Relaxed structures: CSe2

The crystal structure of CSe2 at 1 GPa was changed from R-3c to P42/mnm, Cmce or Pa-3. The composition was held, and the atoms and the lattice relaxed at 1 GPa within each structure's symmetry.

CSe2 (R-3c), at 1 GPa, relaxed in LDA (VASP):
{"group": "R-3c", "cell": {"a": 11.485, "c": 14.661}, "sites": [["C", "6b", 0, 0, 0], ["C", "18e", 0, 0.2509, 0.75], ["Se", "12c", 0, 0, 0.1153], ["Se", "36f", 0.0064, 0.496, 0.3701]]}

CSe2 (P42/mnm), at 1 GPa, relaxed in HSE06+D3 (VASP):
{"group": "P4_2/mnm", "cell": {"a": 5.376, "c": 6.052}, "sites": [["C", "2a", 0, 0, 0], ["Se", "4f", 0.2214, 0.2214, 0]]}

CSe2 (P42/mnm), at 1 GPa, relaxed in rVV10 (our DFT code):
{"group": "P4_2/mnm", "cell": {"a": 5.282, "c": 5.753}, "sites": [["C", "2a", 0, 0, 0], ["Se", "4f", 0.2289, 0.2289, 0]]}

CSe2 (P42/mnm), at 1 GPa, relaxed in r2SCAN+D3(BJ) (our DFT code):
{"group": "P4_2/mnm", "cell": {"a": 5.286, "c": 5.82}, "sites": [["C", "2a", 0, 0, 0], ["Se", "4f", 0.2257, 0.2257, 0]]}

CSe2 (P42/mnm), at 1 GPa, relaxed in LDA (VASP):
{"group": "P4_2/mnm", "cell": {"a": 5.15, "c": 5.452}, "sites": [["C", "2a", 0, 0, 0], ["Se", "4f", 0.2323, 0.2323, 0]]}

CSe2 (Cmce), at 1 GPa, relaxed in HSE06+D3 (VASP):
{"group": "Cmce", "cell": {"a": 6.524, "b": 5.689, "c": 9.051}, "sites": [["C", "4a", 0, 0, 0], ["Se", "8f", 0, 0.2167, 0.8728]]}

CSe2 (Cmce), at 1 GPa, relaxed in rVV10 (our DFT code):
{"group": "Cmce", "cell": {"a": 6.212, "b": 5.552, "c": 8.929}, "sites": [["C", "4a", 0, 0, 0], ["Se", "8f", 0, 0.2253, 0.8684]]}

CSe2 (Cmce), at 1 GPa, relaxed in r2SCAN+D3(BJ) (our DFT code):
{"group": "Cmce", "cell": {"a": 6.3, "b": 5.622, "c": 8.835}, "sites": [["C", "4a", 0, 0, 0], ["Se", "8f", 0, 0.2229, 0.8714]]}

CSe2 (Cmce), at 1 GPa, relaxed in LDA (VASP):
{"group": "Cmce", "cell": {"a": 5.82, "b": 5.345, "c": 8.802}, "sites": [["C", "4a", 0, 0, 0], ["Se", "8f", 0, 0.2261, 0.8642]]}

CSe2 (Pa-3), at 1 GPa, relaxed in HSE06+D3 (VASP):
{"group": "Pa-3", "cell": {"a": 7.033}, "sites": [["C", "4a", 0, 0, 0], ["Se", "8c", 0.1384, 0.1384, 0.1384]]}

CSe2 (Pa-3), at 1 GPa, relaxed in r2SCAN+D3(BJ) (our DFT code):
{"group": "Pa-3", "cell": {"a": 6.875}, "sites": [["C", "4a", 0, 0, 0], ["Se", "8c", 0.1419, 0.1419, 0.1419]]}
